Relaxed structures: MnFeCo2Ni4

A uniaxial stress strained MnFeCo2Ni4 along [001]. Positive strain is tensile. Indices refer to the conventional cell of the ordered crystal (Pmm2). On the tetragonal axes of the simpler crystal in which Co and Ni aren't told apart, [001] is of the type <001>. The atoms and the rest of the lattice relaxed, so that the only stress is the imposed one.

MnFeCo2Ni4 (Pmm2), +1.2% uniaxial strain along [001], spin-polarized, relaxed in PBEsol:
{"group": "Pmm2", "cell": {"a": 3.479, "b": 3.487, "c": 7.064}, "sites": [["Co", "1c", 0.5, 0, 0.7564], ["Co", "1d", 0.5, 0.5, 0.999], ["Fe", "1a", 0, 0, 0.9982], ["Mn", "1a", 0, 0, 0.5008], ["Ni", "1b", 0, 0.5, 0.2469], ["Ni", "1b", 0, 0.5, 0.7513], ["Ni", "1c", 0.5, 0, 0.2469], ["Ni", "1d", 0.5, 0.5, 0.5004]]}

MnFeCo2Ni4 (Pmm2), +2.4% uniaxial strain along [001], spin-polarized, relaxed in PBEsol:
{"group": "Pmm2", "cell": {"a": 3.465, "b": 3.473, "c": 7.147}, "sites": [["Co", "1c", 0.5, 0, 0.7564], ["Co", "1d", 0.5, 0.5, 0.9993], ["Fe", "1a", 0, 0, 0.9984], ["Mn", "1a", 0, 0, 0.5005], ["Ni", "1b", 0, 0.5, 0.2469], ["Ni", "1b", 0, 0.5, 0.7513], ["Ni", "1c", 0.5, 0, 0.2467], ["Ni", "1d", 0.5, 0.5, 0.5004]]}

MnFeCo2Ni4 (Pmm2), +3.6% uniaxial strain along [001], spin-polarized, relaxed in PBEsol:
{"group": "Pmm2", "cell": {"a": 3.452, "b": 3.461, "c": 7.231}, "sites": [["Co", "1c", 0.5, 0, 0.7565], ["Co", "1d", 0.5, 0.5, 0.9996], ["Fe", "1a", 0, 0, 0.9986], ["Mn", "1a", 0, 0, 0.5002], ["Ni", "1b", 0, 0.5, 0.247], ["Ni", "1b", 0, 0.5, 0.7513], ["Ni", "1c", 0.5, 0, 0.2465], ["Ni", "1d", 0.5, 0.5, 0.5003]]}

MnFeCo2Ni4 (Pmm2), +3.6% uniaxial strain along [001], other dimensions held, spin-polarized, relaxed in PBEsol:
{"group": "Pmm2", "cell": {"a": 3.494, "b": 3.502, "c": 7.231}, "sites": [["Co", "1c", 0.5, 0, 0.7574], ["Co", "1d", 0.5, 0.5, 0.9994], ["Fe", "1a", 0, 0, 0.9987], ["Mn", "1a", 0, 0, 0.5001], ["Ni", "1b", 0, 0.5, 0.2464], ["Ni", "1b", 0, 0.5, 0.7517], ["Ni", "1c", 0.5, 0, 0.246], ["Ni", "1d", 0.5, 0.5, 0.5004]]}
